Relaxed structures: Cu2HgGeS4

In Cu2HgGeS4 at 12 GPa, every Hg atom was replaced by Zn or Cd. Each began in the structure of Cu2HgGeS4, and the atoms and the lattice relaxed at 12 GPa within its symmetry.

Cu2HgGeS4 (Pmn21), at 12 GPa, relaxed in vdW-DF (SIESTA):
{"group": "Pmn2_1", "cell": {"a": 7.66, "b": 6.372, "c": 6.272}, "sites": [["Cu", "4b", 0.2499, 0.8231, 0.0025], ["Ge", "2a", 0, 0.3231, 0.9938], ["Hg", "2a", 0, 0.6536, 0.5027], ["S", "2a", 0, 0.2841, 0.35], ["S", "2a", 0, 0.6645, 0.9043], ["S", "4b", 0.2324, 0.1537, 0.8595]]}

Cu2ZnGeS4 (Pmn21), at 12 GPa, relaxed in HSE06 (VASP):
{"group": "Pmn2_1", "cell": {"a": 7.123, "b": 6.241, "c": 5.98}, "sites": [["Cu", "4b", 0.2478, 0.8265, 0.0063], ["Ge", "2a", 0, 0.3312, 0.9944], ["S", "2a", 0, 0.3214, 0.3577], ["S", "2a", 0, 0.6571, 0.8713], ["S", "4b", 0.245, 0.159, 0.8726], ["Zn", "2a", 0, 0.6561, 0.4936]]}

Cu2ZnGeS4 (Pmn21), at 12 GPa, relaxed in PBEsol (VASP):
{"group": "Pmn2_1", "cell": {"a": 7.091, "b": 6.185, "c": 5.948}, "sites": [["Cu", "4b", 0.2481, 0.8276, 0.0063], ["Ge", "2a", 0, 0.3329, 0.9943], ["S", "2a", 0, 0.3191, 0.3623], ["S", "2a", 0, 0.6646, 0.8711], ["S", "4b", 0.2477, 0.1573, 0.8699], ["Zn", "2a", 0, 0.6556, 0.4946]]}

Cu2ZnGeS4 (Pmn21), at 12 GPa, relaxed in r2SCAN (VASP):
{"group": "Pmn2_1", "cell": {"a": 7.121, "b": 6.225, "c": 5.976}, "sites": [["Cu", "4b", 0.2479, 0.8285, 0.0059], ["Ge", "2a", 0, 0.3325, 0.9949], ["S", "2a", 0, 0.3203, 0.3608], ["S", "2a", 0, 0.6616, 0.8717], ["S", "4b", 0.2465, 0.1589, 0.8704], ["Zn", "2a", 0, 0.6562, 0.4946]]}

Cu2ZnGeS4 (Pmn21), at 12 GPa, relaxed in vdW-DF (SIESTA):
{"group": "Pmn2_1", "cell": {"a": 7.305, "b": 6.413, "c": 6.135}, "sites": [["Cu", "4b", 0.2474, 0.8274, 0.0065], ["Ge", "2a", 0, 0.3333, 0.9949], ["S", "2a", 0, 0.3203, 0.3617], ["S", "2a", 0, 0.6617, 0.87], ["S", "4b", 0.2468, 0.1577, 0.8715], ["Zn", "2a", 0, 0.6556, 0.4921]]}

Cu2CdGeS4 (Pmn21), at 12 GPa, relaxed in HSE06 (VASP):
{"group": "Pmn2_1", "cell": {"a": 7.451, "b": 6.249, "c": 6.097}, "sites": [["Cd", "2a", 0, 0.6579, 0.4976], ["Cu", "4b", 0.2485, 0.8218, 0.0028], ["Ge", "2a", 0, 0.3211, 0.9949], ["S", "2a", 0, 0.2926, 0.3502], ["S", "2a", 0, 0.6553, 0.8995], ["S", "4b", 0.2313, 0.1538, 0.8635]]}

Cu2CdGeS4 (Pmn21), at 12 GPa, relaxed in PBEsol (VASP):
{"group": "Pmn2_1", "cell": {"a": 7.369, "b": 6.19, "c": 6.057}, "sites": [["Cd", "2a", 0, 0.6521, 0.4993], ["Cu", "4b", 0.2488, 0.825, 0.0036], ["Ge", "2a", 0, 0.3241, 0.9939], ["S", "2a", 0, 0.2867, 0.3528], ["S", "2a", 0, 0.6642, 0.9], ["S", "4b", 0.2346, 0.1526, 0.8608]]}

Cu2CdGeS4 (Pmn21), at 12 GPa, relaxed in r2SCAN (VASP):
{"group": "Pmn2_1", "cell": {"a": 7.42, "b": 6.227, "c": 6.089}, "sites": [["Cd", "2a", 0, 0.6568, 0.5], ["Cu", "4b", 0.2492, 0.8241, 0.0026], ["Ge", "2a", 0, 0.3223, 0.9947], ["S", "2a", 0, 0.2902, 0.3516], ["S", "2a", 0, 0.6602, 0.9019], ["S", "4b", 0.2323, 0.1529, 0.8606]]}

Cu2CdGeS4 (Pmn21), at 12 GPa, relaxed in vdW-DF (SIESTA):
{"group": "Pmn2_1", "cell": {"a": 7.611, "b": 6.385, "c": 6.237}, "sites": [["Cd", "2a", 0, 0.6577, 0.4969], ["Cu", "4b", 0.2488, 0.8209, 0.0038], ["Ge", "2a", 0, 0.3232, 0.9946], ["S", "2a", 0, 0.2926, 0.3533], ["S", "2a", 0, 0.6609, 0.8972], ["S", "4b", 0.2337, 0.1518, 0.8626]]}
